Relaxed structures: Nb2Se3Te

One point defect at a time was put into strained Nb2Se3Te: Se vacancy (site 1 of 3); Te-on-Se antisite (site 1 of 3); Te-on-Se antisite (site 2 of 3). The perfect cell has 24 atoms. Its lattice was held, and the atoms relaxed.

Nb2Se3Te (P3m1), under +1% of biaxial strain in the (0001) plane, relaxed in PBE+D3(BJ) (GPAW):
{"group": "P3m1", "cell": {"a": 3.507, "c": 12.356}, "sites": [["Nb", "1c", "2/3", "1/3", 0.2452], ["Nb", "1c", "2/3", "1/3", 0.7635], ["Se", "1a", 0, 0, 0.8939], ["Se", "1b", "1/3", "2/3", 0.1115], ["Se", "1b", "1/3", "2/3", 0.3775], ["Te", "1a", 0, 0, 0.6085]]}

A neutral Se vacancy (site 1 of 3) in Nb2Se3Te (P3m1), under +1% of biaxial strain in the (0001) plane, 24-atom cell, relaxed in PBE+D3(BJ) (GPAW):
{"group": "P3m1", "cell": {"a": 7.013, "c": 12.356}, "sites": [["Nb", "1b", "1/3", "2/3", 0.2477], ["Nb", "1b", "1/3", "2/3", 0.762], ["Nb", "3d", 0.3196, 0.1598, 0.766], ["Nb", "3d", 0.3731, 0.1865, 0.2469], ["Se", "1a", 0, 0, 0.3389], ["Se", "1c", "2/3", "1/3", 0.8892], ["Se", "3d", 0.0042, 0.5021, 0.109], ["Se", "3d", 0.1687, 0.3374, 0.896], ["Se", "3d", 0.5004, 0.0007, 0.3851], ["Te", "1c", "2/3", "1/3", 0.6173], ["Te", "3d", 0.1651, 0.3303, 0.6082]]}

A neutral Te-on-Se antisite (site 1 of 3) in Nb2Se3Te (P3m1), under +1% of biaxial strain in the (0001) plane, 24-atom cell, relaxed in PBE+D3(BJ) (GPAW):
{"group": "P3m1", "cell": {"a": 7.013, "c": 12.356}, "sites": [["Nb", "1b", "1/3", "2/3", 0.248], ["Nb", "1b", "1/3", "2/3", 0.7626], ["Nb", "3d", 0.3432, 0.1716, 0.7623], ["Nb", "3d", 0.3534, 0.1767, 0.2483], ["Se", "1a", 0, 0, 0.3701], ["Se", "1c", "2/3", "1/3", 0.897], ["Se", "3d", 0.0018, 0.5009, 0.1122], ["Se", "3d", 0.0043, 0.5021, 0.3826], ["Se", "3d", 0.1649, 0.3298, 0.8906], ["Te", "1a", 0, 0, 0.1032], ["Te", "1c", "2/3", "1/3", 0.6043], ["Te", "3d", 0.1662, 0.3324, 0.6089]]}

A neutral Te-on-Se antisite (site 2 of 3) in Nb2Se3Te (P3m1), under +1% of biaxial strain in the (0001) plane, 24-atom cell, relaxed in PBE+D3(BJ) (GPAW):
{"group": "P3m1", "cell": {"a": 7.013, "c": 12.356}, "sites": [["Nb", "1b", "1/3", "2/3", 0.242], ["Nb", "1b", "1/3", "2/3", 0.7676], ["Nb", "3d", 0.3426, 0.1713, 0.763], ["Nb", "3d", 0.3532, 0.1766, 0.2425], ["Se", "1a", 0, 0, 0.1194], ["Se", "1c", "2/3", "1/3", 0.8965], ["Se", "3d", 0.0028, 0.5014, 0.377], ["Se", "3d", 0.0035, 0.5018, 0.1069], ["Se", "3d", 0.1646, 0.3291, 0.8934], ["Te", "1a", 0, 0, 0.3862], ["Te", "1c", "2/3", "1/3", 0.6045], ["Te", "3d", 0.1678, 0.3355, 0.6118]]}
